Computed properties of GaAlIn2As2PSb (Pm)

This crystal was modelled from GaAl3As3Sb (Amm2; itself made from AlAs by substitution) by replacing 33.3% of the As by P in an ordered pattern, then replacing 66.7% of the Al by In in an ordered pattern.

r2SCAN: meta-GGA DFT (our DFT code), gave the structure
HSE06: hybrid DFT (our DFT code), relaxed for itself
PBEsol: plane-wave DFT (our DFT code), relaxed for itself

Computing times, on virtual CPUs of a shared AMD EPYC server
Method | k-points | One run
r2SCAN (our DFT code) | 6×4×4 | 70 s on 1 CPU
PBEsol (our DFT code) | 6×4×4 | 52 s on 1 CPU
r2SCAN+rVV10 (VASP) | 6×4×4 | not given
HSE06 (our DFT code) | 4×2×2 | 72 s on 1 CPU
M06-SX (VASP) | 4×2×2 | not given
One run is the wall time to compute the 8-atom cell from scratch, at fixed geometry with those k-points, plus any analysis of its bands, orbitals and charges, which differs between methods. Semilocal runs correct the energies, forces and stresses of HSE06 (our DFT code) and M06-SX (VASP) for a coarse k-mesh, and a single run's time leaves them out.

Spin-orbit coupling is left out of the properties listed below, though the crystal holds Sb. The formation energy's elemental references include orthorhombic P. The HSE06 k-mesh is coarse, which can put its gap about 0.1 eV off.

Property | r2SCAN | HSE06 | PBEsol
Band gap (eV) | 0.05 | 0.39 | 0.00
Formation energy (eV/atom) | −0.353 | −0.344 | −0.194
Volume per atom (Å³) | 26.47 | 26.44 | 26.21
Bulk modulus (GPa) | n/a | n/a | 59

The r2SCAN gap is so narrow that the bands may be crossed or inverted. The tight-binding model GFN1-xTB has no result, as it failed a test of convergence.

At 0 K, r2SCAN finds no imaginary vibration at the zone centre. Its r2SCAN energy of mixing from GaAl3As2PSb and GaIn3As2PSb in the Pm structure is −5 meV/atom.

data_GaAlIn2As2PSb
_symmetry_space_group_name_H-M 'Pm'
_symmetry_Int_Tables_number 6
_cell_length_a 7.3
_cell_length_b 4.225
_cell_length_c 7.305
_cell_angle_alpha 90
_cell_angle_beta 110
_cell_angle_gamma 90
loop_
_atom_site_label
_atom_site_fract_x
_atom_site_fract_y
_atom_site_fract_z
In1 0.0009 0 0.4836
Al1 0.9937 0.5 0.0178
In2 0.5134 0 0.0034
Ga1 0.4937 0.5 0.495
P1 0.1343 0.5 0.3665
As1 0.6151 0 0.3851
As2 0.6343 0.5 0.8641
Sb1 0.1145 0 0.8845